Crystal record: In2BPSb2 (I-4m2)

This crystal was modelled from In2GaPSb2 (I-4m2; itself made from InSb by substitution) by replacing Ga by B.

How was it computed?
We optimised the atoms and lattice with plane-wave PBEsol in VASP, keeping the symmetry. For comparison we relaxed it with the machine-learned potential PET-OMAD-S.

Computing times, on virtual CPUs of a shared server
Method | k-points | Work | Runs | Total CPU time
PBEsol (VASP) | 9×9×9 | 4 cells of 6 atoms, relaxed, some with phonons, elastic constants and thermal expansion | 418 | 90 h
PET-OMAD-S | n/a | 4 cells of 6 atoms, relaxed, some with phonons, elastic constants and thermal expansion | 460 | 2.2 min
This crystal was computed as one of a series. A total includes any relaxation, mostly from another method's geometry, and further runs for band edges, spin states, other properties or references, whose cells and meshes can differ.

The formation energy's elemental references include orthorhombic P. The thermal expansion is from quasi-harmonic theory to first order, for the perfect crystal. Against 85 measured crystals, PBEsol's mean coefficient was typically 8% off in insulators and 12% in metals, mostly too low, and one time in ten a quarter off or more. The phonons were computed in supercells, with k-meshes of their own and a smearing of 0.3 eV. The learned potential's expansion is only a rough guide: typically 10% off PBEsol's, and at times a third or more. A metal's electrons add a small part, which the learned potential leaves out. The heat capacity is that of harmonic phonons and any free electrons at the static lattice, with the work of expansion. Against 97 measured crystals, PBEsol's heat capacity was typically 1.5% off, and one time in ten 5% or more.

What does the calculation predict?
Method | Formation energy (eV/atom) | Volume per atom (Å³) | Mean linear thermal expansion coefficient at 300 K (10⁻⁶/K) | Heat capacity at constant pressure at 300 K (J/(K·mol of atoms))
PBEsol | 0.208 | 25.48 | 3.69 | 22.6
PET-OMAD-S | 0.183 | 25.39 | 4.24 | 22.6

It has no band gap in PBEsol.

What is known of its stability?
At 0 K, PBEsol finds no imaginary vibration at the zone centre. In PBEsol it is unstable against its elements.

Where are the atoms?
data_In2BPSb2
_symmetry_space_group_name_H-M 'I-4m2'
_symmetry_Int_Tables_number 119
_cell_length_a 4.089
_cell_length_b 4.089
_cell_length_c 18.283
_cell_angle_alpha 90
_cell_angle_beta 90
_cell_angle_gamma 90
loop_
_atom_site_label
_atom_site_fract_x
_atom_site_fract_y
_atom_site_fract_z
P1 0.5 0 0.25
B1 0 0 0.5
In1 0 0 0.1681
Sb1 0 0.5 0.0666